Relaxed structures: NiGa

In NiGa, one Ga atom in 16 was replaced by Si or Pb. All runs used one cell of 32 atoms, in which the atoms and the lattice relaxed.

Si substituting for Ga in NiGa (Pm-3m), 1 in 16, relaxed in PBE (VASP):
{"group": "Fm-3m", "cell": {"a": 11.654}, "sites": [["Ga", "4b", 0, 0, 0.5], ["Ga", "8c", 0.25, 0.25, 0.25], ["Ga", "24d", 0, 0.25, 0.25], ["Ga", "24e", 0, 0, 0.2528], ["Ni", "32f", 0.1201, 0.1201, 0.1201], ["Ni", "32f", 0.1259, 0.1259, 0.3741], ["Si", "4a", 0, 0, 0]]}

Pb substituting for Ga in NiGa (Pm-3m), 1 in 16, relaxed in PBE (VASP):
{"group": "Fm-3m", "cell": {"a": 11.801}, "sites": [["Ga", "4b", 0, 0, 0.5], ["Ga", "8c", 0.25, 0.25, 0.25], ["Ga", "24d", 0, 0.25, 0.25], ["Ga", "24e", 0, 0, 0.2547], ["Ni", "32f", 0.1251, 0.1251, 0.3749], ["Ni", "32f", 0.1311, 0.1311, 0.1311], ["Pb", "4a", 0, 0, 0]]}
